Relaxed structures: PbCaHfSnO6

In PbCaHfSnO6, every Hf atom was replaced by Ti or Zr. Each began in the structure of PbCaHfSnO6, and the atoms and the lattice relaxed within its symmetry.

PbCaTiSnO6 (F-43m), held on the lattice of PbCaHfSnO6, relaxed in PBEsol (Quantum ESPRESSO):
{"group": "F-43m", "cell": {"a": 8.132}, "sites": [["Ca", "4d", 0.25, 0.25, 0.75], ["O", "24f", 0, 0, 0.2436], ["Pb", "4c", 0.25, 0.25, 0.25], ["Sn", "4b", 0, 0, 0.5], ["Ti", "4a", 0, 0, 0]]}
